Crystal record: NaLi2MoO4 (P-421m)

This crystal was modelled from NaLi2CrO4 (I-42m) by replacing Cr by Mo, then rearranging the Li and Mo atoms into a pattern of space group P-421m.

Method
VASP relaxed the cell in r2SCAN, with PBE PAW potentials (Li_sv, O, Na_pv, Mo_sv), a 520 eV cutoff, Gaussian smearing of 0.1 eV. A copy was also relaxed with PBEsol (VASP) and the machine-learned potential CHGNet 0.3.0.

Computing times, on virtual CPUs of a shared Intel Xeon server
Method | k-points | One run
r2SCAN (VASP) | 6×6×5 | not given
PBEsol (VASP) | 6×6×5 | not given
LAK (VASP) | 6×6×5 | not given
r2SCAN-L (VASP) | 6×6×5 | not given
HSE06 (VASP) | 4×4×3 | not given
CHGNet 0.3.0 | n/a | under 1 s on 1 CPU
PBEsol+DMFT (w2dynamics) | 8×8×6 | 8.5 min on 8 CPUs
One run is the wall time to compute the 16-atom cell from scratch, at fixed geometry with those k-points, plus any analysis of its bands, orbitals and charges, which differs between methods. DMFT's k-points and times are for primitive cells, which can have fewer atoms, and one run covers its bands and all the iterations of its loop.

An atom moved by 1.0 Å as the cell relaxed, so its bonds may not be those that it was built with. A machine-learned potential finds that this structure, once disturbed, distorts and gains at least 326 meV per atom. r2SCAN tends to overstate a metal's moments. Optical values are for the mean permittivity over polarisations, from direct transitions, broadened by 0.1 eV or more, and lack excitons, local fields and phonons. They have a k-mesh of their own (8×8×8), which can leave them a few per cent off. Free electrons have Gaussian fillings of 0.2 eV here, and an assumed damping of 0.1 eV. In tests on transparent crystals, the index at 589 nm was typically 11% too high in PBEsol and 6% too high in r2SCAN. In tests on known metals, the reflectance of orange or red light was typically 5 points off, but up to 30 in coloured ones such as copper and gold. Where d or f shells are partly filled, semilocal DFT can put their empty levels several eV too low, or make an insulator a metal, and the spectrum is then far off. Bulk NaLi2MoO4 (P-421m order) was computed with parallel spins. At its relaxed geometry under PBEsol, one antiparallel start ends about 20 meV per magnetic atom higher, and no other order was tried. That test may not hold for r2SCAN, which finds much larger moments.

Structure
Tetragonal, P-421m (No. 113), with a = 5.069 Å, c = 5.715 Å
Li 2b (0, 0, 1/2), 2c (1/2, 0, 0.142)
Mo 2a (0, 0, 0)
O 4e (0.276, 0.224, 0.284), 4e (0.229, 0.729, 0.141)
Na 2c (0, 1/2, 0.423)

Properties
Formation energy (eV/atom): r2SCAN gives −1.746, PBEsol gives −1.619
Spin moment per atom (μB): r2SCAN gives 0.11, PBEsol gives 0.09
Volume per atom (Å³): r2SCAN gives 9.18, PBEsol gives 9.12, CHGNet 0.3.0 gives 10.13
Reflectance at 589 nm (%): r2SCAN gives 21.0, PBEsol gives 25.5

It has no band gap in r2SCAN, and the states at the Fermi level are mainly Mo d and O p. Dynamical mean-field theory (PBEsol+DMFT in w2dynamics; U = 3.7 eV and J = 0.53 eV on Mo d; a static U of 8 eV on O p) describes the paramagnet at 600 K. Such results depend on U and J, and some true Mott insulators stay metals. The paramagnet is a metal whose quasiparticles are damped, so its mass enhancement is rough. It has a mass enhancement of 1.6 and no large unscreened d moment.

Stability
At 0 K, CHGNet 0.3.0 finds it unstable, with imaginary vibration at the zone centre (down to 331i cm⁻¹). In r2SCAN another ordering, of space group I-42m, lies 414 meV/atom lower.